Monoclinic Bi4InSbTe9 from first principles

The starting structure is that of Bi2Te3 (R-3m), with 1/6 of the Bi replaced by In and 1/6 of the Bi replaced by Sb in one ordered arrangement.

We optimised the atoms and lattice with plane-wave PBE+D3(BJ), keeping the symmetry. For comparison we relaxed it with the machine-learned potential MACE-MPA-0+D3(BJ).

Computing times, on virtual CPUs of a shared Intel Xeon (Granite Rapids) server
Method | k-points | One run
PBE+D3(BJ) | 6×6×6 | 2.6 min on 12 CPUs
r2SCAN+D4 | 6×6×6 | 4.1 min on 4 CPUs
MACE-MPA-0+D3(BJ) | n/a | under 1 s on 1 CPU
One run is the wall time to compute the 15-atom cell from scratch, at fixed geometry with those k-points, plus any analysis of its bands, orbitals and charges, which differs between methods.

Spin-orbit coupling is left out of the properties listed below, though the crystal holds Bi and Te.

The crystal is monoclinic, Cm (No. 8), with a = 20.217 Å, b = 4.351 Å, c = 14.111 Å, β = 127.7°. Its sites are In 2a (0.1994, 0, 0.1982); Sb 2a (0.5344, 0, 0.8683); Te 2a (0.9458, 0, 0.2635), 2a (0.0047, 0, 0.0012), 2a (0.7138, 0, 0.0708), 2a (0.6117, 0, 0.5967), 2a (0.6679, 0, 0.3251), 2a (0.3817, 0, 0.3955), 2a (0.2785, 0, 0.9339), 2a (0.3348, 0, 0.6689), 2a (0.0565, 0, 0.7419); Bi 2a (0.4673, 0, 0.1322), 2a (0.8678, 0, 0.5338), 2a (0.1347, 0, 0.4667), 2a (0.8010, 0, 0.8033). In has 6 Te at 2.95 to 3.13 Å; Bi has 6 Te at 3.05 to 3.29 Å; Sb has 6 Te at 2.94 to 3.21 Å.

Method | Band gap (eV) | Formation energy (eV/atom) | Volume per atom (Å³) | Bulk modulus (GPa)
PBE+D3(BJ) | 0.04 | −0.213 | 32.72 | n/a
MACE-MPA-0+D3(BJ) | n/a | −0.234 | 32.90 | 37

At 0 K, MACE-MPA-0+D3(BJ) finds no imaginary vibration in a supercell of 60 atoms.